Relaxed structures: KTiCl3

In KTiCl3, every Ti atom was replaced by Zr or Hf. Each began in the structure of KTiCl3, and the atoms and the lattice relaxed within its symmetry.

KTiCl3 (P63/mmc), spin-polarized, unstable to distortion according to a learned potential, relaxed in r2SCAN (VASP):
{"group": "P6_3/mmc", "cell": {"a": 7.165, "c": 5.484}, "sites": [["Cl", "6h", 0.1691, 0.3382, 0.75], ["K", "2c", "1/3", "2/3", 0.25], ["Ti", "2a", 0, 0, 0]]}

KTiCl3 (P63/mmc), spin-polarized, unstable to distortion according to a learned potential, relaxed in PBEsol (GPAW):
{"group": "P6_3/mmc", "cell": {"a": 7.065, "c": 5.421}, "sites": [["Cl", "6h", 0.1693, 0.3387, 0.75], ["K", "2c", "1/3", "2/3", 0.25], ["Ti", "2a", 0, 0, 0]]}

KTiCl3 (P63/mmc), spin-polarized, unstable to distortion according to a learned potential, relaxed in TM (VASP):
{"group": "P6_3/mmc", "cell": {"a": 7.063, "c": 5.441}, "sites": [["Cl", "6h", 0.1712, 0.3425, 0.75], ["K", "2c", "1/3", "2/3", 0.25], ["Ti", "2a", 0, 0, 0]]}

KZrCl3 (P63/mmc), unstable to distortion according to a learned potential, relaxed in PBEsol (GPAW):
{"group": "P6_3/mmc", "cell": {"a": 7.339, "c": 5.436}, "sites": [["Cl", "6h", 0.1758, 0.3515, 0.75], ["K", "2c", "1/3", "2/3", 0.25], ["Zr", "2a", 0, 0, 0]]}

KZrCl3 (P63/mmc), unstable to distortion according to a learned potential, relaxed in TM (VASP):
{"group": "P6_3/mmc", "cell": {"a": 7.345, "c": 5.455}, "sites": [["Cl", "6h", 0.1776, 0.3551, 0.75], ["K", "2c", "1/3", "2/3", 0.25], ["Zr", "2a", 0, 0, 0]]}

KHfCl3 (P63/mmc), unstable to distortion according to a learned potential, relaxed in PBEsol (GPAW):
{"group": "P6_3/mmc", "cell": {"a": 7.337, "c": 5.389}, "sites": [["Cl", "6h", 0.1749, 0.3497, 0.75], ["Hf", "2a", 0, 0, 0], ["K", "2c", "1/3", "2/3", 0.25]]}

KHfCl3 (P63/mmc), unstable to distortion according to a learned potential, relaxed in TM (VASP):
{"group": "P6_3/mmc", "cell": {"a": 7.32, "c": 5.363}, "sites": [["Cl", "6h", 0.1763, 0.3525, 0.75], ["Hf", "2a", 0, 0, 0], ["K", "2c", "1/3", "2/3", 0.25]]}

KZrCl3 (P63/mmc), held on the lattice of KTiCl3, relaxed in r2SCAN (VASP):
{"group": "P6_3/mmc", "cell": {"a": 7.165, "c": 5.485}, "sites": [["Cl", "6h", 0.18, 0.36, 0.75], ["K", "2c", "1/3", "2/3", 0.25], ["Zr", "2a", 0, 0, 0]]}

KZrCl3 (P63/mmc), held on the lattice of KTiCl3, relaxed in PBEsol (GPAW):
{"group": "P6_3/mmc", "cell": {"a": 7.065, "c": 5.42}, "sites": [["Cl", "6h", 0.1802, 0.3604, 0.75], ["K", "2c", "1/3", "2/3", 0.25], ["Zr", "2a", 0, 0, 0]]}

KZrCl3 (P63/mmc), held on the lattice of KTiCl3, relaxed in TM (VASP):
{"group": "P6_3/mmc", "cell": {"a": 7.062, "c": 5.442}, "sites": [["Cl", "6h", 0.1816, 0.3632, 0.75], ["K", "2c", "1/3", "2/3", 0.25], ["Zr", "2a", 0, 0, 0]]}
